Relaxed structures: Sc4Sb3S

In Sc4Sb3S, a fraction x of the Sb atoms was replaced by P. Every composition used one cell of 8 atoms with 3 of these sites, and the atoms and the lattice relaxed.

Sc4Sb3S (Cmmm), relaxed in PBEsol (our DFT code):
{"group": "Cmmm", "cell": {"a": 8.032, "b": 11.303, "c": 3.981}, "sites": [["S", "2d", 0, 0, 0.5], ["Sb", "2c", 0, 0.5, 0.5], ["Sb", "4e", 0.25, 0.25, 0], ["Sc", "4g", 0.2334, 0, 0], ["Sc", "4j", 0, 0.2399, 0.5]]}

Sc4Sb3S (Cmmm), relaxed in vdW-DF3-opt2 (Quantum ESPRESSO):
{"group": "Cmmm", "cell": {"a": 8.071, "b": 11.368, "c": 4.009}, "sites": [["S", "2d", 0, 0, 0.5], ["Sb", "2c", 0, 0.5, 0.5], ["Sb", "4e", 0.25, 0.25, 0], ["Sc", "4g", 0.2343, 0, 0], ["Sc", "4j", 0, 0.2404, 0.5]]}

Sc4Sb3S (Cmmm), relaxed in HSE06 (our DFT code):
{"group": "Cmmm", "cell": {"a": 8.1, "b": 11.423, "c": 4.03}, "sites": [["S", "2d", 0, 0, 0.5], ["Sb", "2c", 0, 0.5, 0.5], ["Sb", "4e", 0.25, 0.25, 0], ["Sc", "4g", 0.2375, 0, 0], ["Sc", "4j", 0, 0.2416, 0.5]]}

Sc4Sb2PS (Cmmm), relaxed in PBEsol (our DFT code):
{"group": "Cmmm", "cell": {"a": 7.849, "b": 11.094, "c": 3.914}, "sites": [["P", "2c", 0, 0.5, 0.5], ["S", "2d", 0, 0, 0.5], ["Sb", "4e", 0.25, 0.25, 0], ["Sc", "4g", 0.2414, 0.5, 0], ["Sc", "4j", 0, 0.2539, 0.5]]}

Sc4Sb2PS (Cmmm), relaxed in vdW-DF3-opt2 (Quantum ESPRESSO):
{"group": "Cmmm", "cell": {"a": 7.892, "b": 11.154, "c": 3.936}, "sites": [["P", "2c", 0, 0.5, 0.5], ["S", "2d", 0, 0, 0.5], ["Sb", "4e", 0.25, 0.25, 0], ["Sc", "4g", 0.2412, 0.5, 0], ["Sc", "4j", 0, 0.2541, 0.5]]}

Sc4Sb2PS (Cmmm), relaxed in HSE06 (our DFT code):
{"group": "Cmmm", "cell": {"a": 7.921, "b": 11.216, "c": 3.952}, "sites": [["P", "2c", 0, 0.5, 0.5], ["S", "2d", 0, 0, 0.5], ["Sb", "4e", 0.25, 0.25, 0], ["Sc", "4g", 0.2402, 0.5, 0], ["Sc", "4j", 0, 0.2556, 0.5]]}

Sc4SbP2S (Cmmm), relaxed in PBEsol (our DFT code):
{"group": "Cmmm", "cell": {"a": 7.616, "b": 10.726, "c": 3.779}, "sites": [["P", "4e", 0.25, 0.25, 0], ["S", "2d", 0, 0, 0.5], ["Sb", "2c", 0, 0.5, 0.5], ["Sc", "4g", 0.2323, 0, 0], ["Sc", "4j", 0, 0.2418, 0.5]]}

Sc4SbP2S (Cmmm), relaxed in vdW-DF3-opt2 (Quantum ESPRESSO):
{"group": "Cmmm", "cell": {"a": 7.658, "b": 10.788, "c": 3.801}, "sites": [["P", "4e", 0.25, 0.25, 0], ["S", "2d", 0, 0, 0.5], ["Sb", "2c", 0, 0.5, 0.5], ["Sc", "4g", 0.2329, 0, 0], ["Sc", "4j", 0, 0.2421, 0.5]]}

Sc4SbP2S (Cmmm), relaxed in HSE06 (our DFT code):
{"group": "Cmmm", "cell": {"a": 7.678, "b": 10.839, "c": 3.821}, "sites": [["P", "4e", 0.25, 0.25, 0], ["S", "2d", 0, 0, 0.5], ["Sb", "2c", 0, 0.5, 0.5], ["Sc", "4g", 0.235, 0, 0], ["Sc", "4j", 0, 0.243, 0.5]]}

Sc4P3S (Cmmm), relaxed in vdW-DF3-opt2 (Quantum ESPRESSO):
{"group": "Cmmm", "cell": {"a": 7.439, "b": 10.504, "c": 3.714}, "sites": [["P", "2c", 0, 0.5, 0.5], ["P", "4e", 0.25, 0.25, 0], ["S", "2d", 0, 0, 0.5], ["Sc", "4g", 0.2456, 0.5, 0], ["Sc", "4j", 0, 0.2516, 0.5]]}

Sc4P3S (Cmmm), relaxed in HSE06 (our DFT code):
{"group": "Cmmm", "cell": {"a": 7.46, "b": 10.555, "c": 3.729}, "sites": [["P", "2c", 0, 0.5, 0.5], ["P", "4e", 0.25, 0.25, 0], ["S", "2d", 0, 0, 0.5], ["Sc", "4g", 0.2445, 0.5, 0], ["Sc", "4j", 0, 0.2522, 0.5]]}
